Relaxed structures: SrZrSb

Biaxial strain was applied to SrZrSb in the (001) plane. Positive strain is tensile. Indices refer to the conventional cell of the ordered crystal (I4/mmm). The atoms and the rest of the lattice relaxed, so that the only stress is the imposed one.

SrZrSb (I4/mmm), relaxed in TM (VASP):
{"group": "I4/mmm", "cell": {"a": 4.444, "c": 17.57}, "sites": [["Sb", "4e", 0, 0, 0.3811], ["Sr", "4e", 0, 0, 0.1737], ["Zr", "4c", 0, 0.5, 0]]}

SrZrSb (I4/mmm), relaxed in LDA (SIESTA):
{"group": "I4/mmm", "cell": {"a": 4.363, "c": 17.389}, "sites": [["Sb", "4e", 0, 0, 0.3791], ["Sr", "4e", 0, 0, 0.1747], ["Zr", "4c", 0, 0.5, 0]]}

SrZrSb (I4/mmm), +1.2% biaxial strain in the (001) plane, relaxed in r2SCAN (VASP):
{"group": "I4/mmm", "cell": {"a": 4.544, "c": 17.546}, "sites": [["Sb", "4e", 0, 0, 0.3805], ["Sr", "4e", 0, 0, 0.172], ["Zr", "4c", 0, 0.5, 0]]}

SrZrSb (I4/mmm), +1.2% biaxial strain in the (001) plane, relaxed in PBEsol (VASP):
{"group": "I4/mmm", "cell": {"a": 4.459, "c": 17.444}, "sites": [["Sb", "4e", 0, 0, 0.3807], ["Sr", "4e", 0, 0, 0.1733], ["Zr", "4c", 0, 0.5, 0]]}

SrZrSb (I4/mmm), +1.2% biaxial strain in the (001) plane, relaxed in TM (VASP):
{"group": "I4/mmm", "cell": {"a": 4.498, "c": 17.399}, "sites": [["Sb", "4e", 0, 0, 0.3809], ["Sr", "4e", 0, 0, 0.173], ["Zr", "4c", 0, 0.5, 0]]}

SrZrSb (I4/mmm), +1.2% biaxial strain in the (001) plane, relaxed in LDA (SIESTA):
{"group": "I4/mmm", "cell": {"a": 4.415, "c": 17.229}, "sites": [["Sb", "4e", 0, 0, 0.3789], ["Sr", "4e", 0, 0, 0.1738], ["Zr", "4c", 0, 0.5, 0]]}

SrZrSb (I4/mmm), +2.4% biaxial strain in the (001) plane, relaxed in r2SCAN (VASP):
{"group": "I4/mmm", "cell": {"a": 4.598, "c": 17.367}, "sites": [["Sb", "4e", 0, 0, 0.3803], ["Sr", "4e", 0, 0, 0.1714], ["Zr", "4c", 0, 0.5, 0]]}

SrZrSb (I4/mmm), +2.4% biaxial strain in the (001) plane, relaxed in PBEsol (VASP):
{"group": "I4/mmm", "cell": {"a": 4.512, "c": 17.27}, "sites": [["Sb", "4e", 0, 0, 0.3805], ["Sr", "4e", 0, 0, 0.1726], ["Zr", "4c", 0, 0.5, 0]]}

SrZrSb (I4/mmm), +2.4% biaxial strain in the (001) plane, relaxed in TM (VASP):
{"group": "I4/mmm", "cell": {"a": 4.551, "c": 17.234}, "sites": [["Sb", "4e", 0, 0, 0.3807], ["Sr", "4e", 0, 0, 0.1724], ["Zr", "4c", 0, 0.5, 0]]}

SrZrSb (I4/mmm), +2.4% biaxial strain in the (001) plane, relaxed in LDA (SIESTA):
{"group": "I4/mmm", "cell": {"a": 4.468, "c": 17.063}, "sites": [["Sb", "4e", 0, 0, 0.3787], ["Sr", "4e", 0, 0, 0.1729], ["Zr", "4c", 0, 0.5, 0]]}

SrZrSb (I4/mmm), +3.6% biaxial strain in the (001) plane, relaxed in r2SCAN (VASP):
{"group": "I4/mmm", "cell": {"a": 4.651, "c": 17.189}, "sites": [["Sb", "4e", 0, 0, 0.3801], ["Sr", "4e", 0, 0, 0.1708], ["Zr", "4c", 0, 0.5, 0]]}

SrZrSb (I4/mmm), +3.6% biaxial strain in the (001) plane, relaxed in PBEsol (VASP):
{"group": "I4/mmm", "cell": {"a": 4.565, "c": 17.103}, "sites": [["Sb", "4e", 0, 0, 0.3805], ["Sr", "4e", 0, 0, 0.1719], ["Zr", "4c", 0, 0.5, 0]]}

SrZrSb (I4/mmm), +3.6% biaxial strain in the (001) plane, relaxed in TM (VASP):
{"group": "I4/mmm", "cell": {"a": 4.604, "c": 17.075}, "sites": [["Sb", "4e", 0, 0, 0.3807], ["Sr", "4e", 0, 0, 0.1717], ["Zr", "4c", 0, 0.5, 0]]}

SrZrSb (I4/mmm), +3.6% biaxial strain in the (001) plane, relaxed in LDA (SIESTA):
{"group": "I4/mmm", "cell": {"a": 4.52, "c": 16.902}, "sites": [["Sb", "4e", 0, 0, 0.3786], ["Sr", "4e", 0, 0, 0.1721], ["Zr", "4c", 0, 0.5, 0]]}

SrZrSb (I4/mmm), +3.6% biaxial strain in the (001) plane, other dimensions held, relaxed in r2SCAN (VASP):
{"group": "I4/mmm", "cell": {"a": 4.651, "c": 17.726}, "sites": [["Sb", "4e", 0, 0, 0.3827], ["Sr", "4e", 0, 0, 0.169], ["Zr", "4c", 0, 0.5, 0]]}

SrZrSb (I4/mmm), +3.6% biaxial strain in the (001) plane, other dimensions held, relaxed in PBEsol (VASP):
{"group": "I4/mmm", "cell": {"a": 4.565, "c": 17.621}, "sites": [["Sb", "4e", 0, 0, 0.3832], ["Sr", "4e", 0, 0, 0.1701], ["Zr", "4c", 0, 0.5, 0]]}

SrZrSb (I4/mmm), +3.6% biaxial strain in the (001) plane, other dimensions held, relaxed in TM (VASP):
{"group": "I4/mmm", "cell": {"a": 4.604, "c": 17.569}, "sites": [["Sb", "4e", 0, 0, 0.3832], ["Sr", "4e", 0, 0, 0.1701], ["Zr", "4c", 0, 0.5, 0]]}

SrZrSb (I4/mmm), +3.6% biaxial strain in the (001) plane, other dimensions held, relaxed in LDA (SIESTA):
{"group": "I4/mmm", "cell": {"a": 4.52, "c": 17.387}, "sites": [["Sb", "4e", 0, 0, 0.3809], ["Sr", "4e", 0, 0, 0.1709], ["Zr", "4c", 0, 0.5, 0]]}
